Orthorhombic Lu2Pt3Pd3 from first principles

This crystal was derived from Sc2Pt3Pd3 (Pmmm) by replacing Sc by Lu.

Method
We optimised the atoms and lattice with plane-wave r2SCAN in VASP, keeping the symmetry. For comparison we relaxed it with PBEsol (VASP), the machine-learned potential SevenNet-l3i5 and LAK (VASP).

Computing times, on virtual CPUs of a shared Intel Xeon server
Method | k-points | One run
r2SCAN (VASP) | 10×10×5 | 3.7 min on 6 CPUs
PBEsol (VASP) | 10×10×5 | 4.8 min on 2 CPUs
LAK (VASP) | 10×10×5 | 3.7 min on 12 CPUs
TM (VASP) | 10×10×5 | 2.3 min on 16 CPUs
SevenNet-l3i5 | n/a | under 1 s on 1 CPU
One run is the wall time to compute the 8-atom cell from scratch, at fixed geometry with those k-points, plus any analysis of its bands, orbitals and charges, which differs between methods.

Optical values are for the mean permittivity over polarisations, from direct transitions, broadened by 0.1 eV or more, and lack excitons, local fields and phonons. They have a k-mesh of their own (14×14×8), which can leave them a few per cent off. Free electrons have Gaussian fillings of 0.2 eV here, and an assumed damping of 0.1 eV. In tests on known metals, the reflectance of orange or red light was typically 5 points off, but up to 30 in coloured ones such as copper and gold. In tests on known crystals, the index and extinction at 193 nm were typically 0.1 off, and at times 0.6. The density of states is a broadened average over interpolated bands, and can be 20% or more from the value at the Fermi level itself.

Structure
The crystal is orthorhombic (Pmmm). Its primitive cell in extended XYZ format, in Å:
8
Lattice="4.0604 0 0 0 4.0209 0 0 0 8.1825" pbc="T T T"
Lu 0 0 2.047
Lu 0 0 6.136
Pd 0 2.01 0
Pd 2.03 2.01 2.038
Pd 2.03 2.01 6.144
Pt 2.03 0 0
Pt 2.03 0 4.091
Pt 0 2.01 4.091

Properties
Property | r2SCAN | PBEsol | SevenNet-l3i5 | LAK
Formation energy (eV/atom) | −1.028 | −0.958 | −1.015 | n/a
Volume per atom (Å³) | 16.70 | 16.28 | 16.95 | 17.64
Reflectance at 589 nm (%) | 50.2 | 51.7 | n/a | n/a
Refractive index at 589 nm | 4.73 | 5.05 | n/a | n/a
Extinction coefficient at 193 nm | 2.05 | 2.01 | n/a | n/a
Bulk modulus (GPa) | n/a | n/a | 161 | n/a
Density of states at E_F (states/eV per atom) | 0.70 | 0.77 | n/a | 0.68

It has no band gap in r2SCAN, and the states at the Fermi level are mainly Pd d and Pt d.

Stability
At 0 K, SevenNet-l3i5 finds no imaginary vibration in a supercell of 32 atoms.